Co2PdSe4 (P-1)

Co2PdSe4 was derived from Pd3Se4 (C2/m) by replacing 66.7% of the Pd by Co in an ordered pattern, then rearranging the Pd and Co atoms into a pattern of space group P-1.

Structure relaxed by r2SCAN in our DFT code. Also run on that structure: the hybrid HSE06 (our DFT code). Relaxed separately: PBEsol (our DFT code) and the machine-learned potential MACE-MPA-0.

Computing times, on virtual CPUs of a shared AMD EPYC server
Method | k-points | One run
r2SCAN (our DFT code) | 6×6×5 | 2.9 min on 2 CPUs
r2SCAN (GPAW) | 6×6×5 | not given
PBEsol (our DFT code) | 6×6×5 | 1.9 min on 2 CPUs
HSEsol (our DFT code) | 6×6×5 | 3.1 min on 12 CPUs
HSE06 (our DFT code) | 6×6×5 | 3.5 min on 12 CPUs
MACE-MPA-0 | n/a | under 1 s on 1 CPU
PBEsol+DMFT (w2dynamics) | 6×6×6 | not given
One run is the wall time to compute the 14-atom cell from scratch, at fixed geometry with those k-points, plus any analysis of its bands, orbitals and charges, which differs between methods. DMFT's k-points and times are for primitive cells, which can have fewer atoms, and one run covers its bands and all the iterations of its loop.

The properties listed below are for a state with no moment on Co. HSE06 tends to make a metal's bands too wide and its moments too large, so a GGA is often nearer to measurement. The density of states is a broadened average over interpolated bands, and can be 20% or more from the value at the Fermi level itself.

The crystal is triclinic (P-1). Its primitive cell in extended XYZ format, in Å:
14
Lattice="6.3533 -2.322 -0.1248 2.9555 1.698 5.2697 -2.884 -3.489 5.3232" pbc="T T T"
Se 6.258 -2.189 2.282
Se 3.433 -2.215 7.534
Se -0.149 -1.632 8.293
Se 3.307 -2.19 2.827
Se 1.527 -3.802 5.311
Se 1.312 0.212 5.425
Se 4.856 -0.571 5.079
Se 5.155 -4.065 5.122
Co 3.189 -5.335 5.318
Co 3.493 -2.533 5.114
Co 5.647 -2.201 6.654
Co 3.99 -3.968 9.048
Pd 2.262 -0.238 1.517
Pd 0.95 -1.819 3.717

Property | r2SCAN | HSE06 | PBEsol | MACE-MPA-0
Formation energy (eV/atom) | −0.258 | n/a | −0.315 | −0.273
Volume per atom (Å³) | 17.62 | n/a | 16.93 | 18.04
Bulk modulus (GPa) | n/a | n/a | n/a | 70
Density of states within 0.4 eV of E_F (states/eV per atom) | 0.59 | 0.33 | 0.66 | n/a

It has no band gap in r2SCAN. It has none in HSEsol or HSE06 either. Dynamical mean-field theory (PBEsol+DMFT in w2dynamics; U = 7.3 eV and J = 0.88 eV on Co d; U = 5.1 eV and J = 0.7 eV on Pd d; a static U of 3 eV on Se p) describes the paramagnet at 600 K. Such results depend on U and J, and some true Mott insulators stay metals. The paramagnet is a Fermi liquid. It has a mass enhancement of 1.3 and no large unscreened d moment.

At 0 K, MACE-MPA-0 finds no imaginary vibration in a supercell of 56 atoms. In r2SCAN another ordering, of space group P-1, lies 53 meV/atom lower.